Relaxed structures: WSSe

Sheets with different numbers of (0001) layers were taken from layered WSSe, stacked as in the bulk. Each sheet stands free in vacuum, and its atoms and in-plane lattice relaxed.

A sheet of WSSe (P63mc), 4 layers, relaxed in PBE+D3(BJ) (VASP):
12
Lattice="3.2171 0 0 -1.6085 2.7861 0 0 0 34.8972" pbc="T T F"
S 0 1.857 6.456
W 1.609 0.929 8
Se 0 1.857 9.721
S 1.609 0.929 12.698
W 0 1.857 14.239
Se 1.609 0.929 15.959
S 0 1.857 18.936
W 1.609 0.929 20.477
Se 0 1.857 22.198
S 1.609 0.929 25.178
W 0 1.857 26.72
Se 1.609 0.929 28.442
